Relaxed structures: HfSnO4

In HfSnO4, one O atom in 16 (next to 1 Hf and 2 Sn) was replaced by N or F. All runs used one cell of 24 atoms, in which the atoms and the lattice relaxed.

HfSnO4 (Cmmm), relaxed in PBEsol (GPAW):
{"group": "Cmmm", "cell": {"a": 6.787, "b": 6.836, "c": 3.2}, "sites": [["Hf", "2c", 0, 0.5, 0.5], ["O", "4g", 0.1955, 0.5, 0], ["O", "4j", 0, 0.1939, 0.5], ["Sn", "2a", 0, 0, 0]]}

N substituting for O (next to 1 Hf and 2 Sn) in HfSnO4 (Cmmm), 1 in 16, spin-polarized, relaxed in PBEsol (GPAW):
{"group": "Imm2", "cell": {"a": 6.809, "b": 12.796, "c": 6.889}, "sites": [["Hf", "2a", 0, 0, 0.5127], ["Hf", "2b", 0, 0.5, 0.4971], ["Hf", "4d", 0, 0.25, 0.498], ["N", "2a", 0, 0, 0.1973], ["O", "2a", 0, 0, 0.8083], ["O", "2b", 0, 0.5, 0.1921], ["O", "2b", 0, 0.5, 0.8039], ["O", "4d", 0, 0.2497, 0.8054], ["O", "4d", 0, 0.2528, 0.1938], ["O", "8e", 0.1944, 0.375, 0.5], ["O", "8e", 0.1955, 0.1249, 0.499], ["Sn", "4d", 0, 0.1264, 0.0015], ["Sn", "4d", 0, 0.3754, 0.9977]]}

F substituting for O (next to 1 Hf and 2 Sn) in HfSnO4 (Cmmm), 1 in 16, relaxed in PBEsol (GPAW):
{"group": "Imm2", "cell": {"a": 6.798, "b": 12.936, "c": 6.894}, "sites": [["F", "2a", 0, 0, 0.2071], ["Hf", "2a", 0, 0, 0.5238], ["Hf", "2b", 0, 0.5, 0.4986], ["Hf", "4d", 0, 0.2507, 0.4953], ["O", "2a", 0, 0, 0.8174], ["O", "2b", 0, 0.5, 0.1938], ["O", "2b", 0, 0.5, 0.8036], ["O", "4d", 0, 0.254, 0.1923], ["O", "4d", 0, 0.2563, 0.8], ["O", "8e", 0.193, 0.1239, 0.5009], ["O", "8e", 0.1956, 0.3755, 0.5001], ["Sn", "4d", 0, 0.1338, 0.9901], ["Sn", "4d", 0, 0.3777, 0.9981]]}
